Hg5Se4Te (I-4m2)

This crystal was modelled from Zn5Se4Te (I-4m2) by replacing Zn by Hg.

How was it computed?
PBEsol: plane-wave DFT (VASP), gave the structure
PET-OMat-S+D3(BJ): machine-learned potential, relaxed for itself
PBE: plane-wave DFT (our DFT code), relaxed for itself

Computing times, on virtual CPUs of a shared Intel Xeon (Granite Rapids) server
Method | k-points | One run
PBEsol (VASP) | 5×5×5 | not given
PBE (our DFT code) | 5×5×5 | 32 s on 1 CPU
r2SCAN (VASP) | 5×5×5 | not given
PET-OMat-S+D3(BJ) | n/a | under 1 s on 1 CPU
One run is the wall time to compute the 10-atom cell from scratch, at fixed geometry with those k-points, plus any analysis of its bands, orbitals and charges, which differs between methods.

Where are the atoms?
{"space_group": "I-4m2 (No. 119)", "abc_angstrom": [4.421, 4.421, 30.804], "angles": [90, 90, 90], "sites": [["Hg", "4e", 0, 0, 0.1946], ["Hg", "4e", 0, 0, 0.403], ["Hg", "2a", 0, 0, 0], ["Se", "4f", 0, 0.5, 0.1457], ["Se", "4f", 0.5, 0, 0.0485], ["Te", "2d", 0.5, 0, 0.25]]}

What does the calculation predict?
Method | Formation energy (eV/atom) | Volume per atom (Å³) | Bulk modulus (GPa)
PBEsol | −0.179 | 30.11 | n/a
PET-OMat-S+D3(BJ) | −0.135 | 30.63 | 46
PBE | −0.197 | 31.86 | n/a

It has no band gap in PBEsol. The hybrid PBE0 in our DFT code has no result, as its electronic state failed the program's own checks.

What is known of its stability?
At 0 K, PET-OMat-S+D3(BJ) finds no imaginary vibration in a supercell of 40 atoms.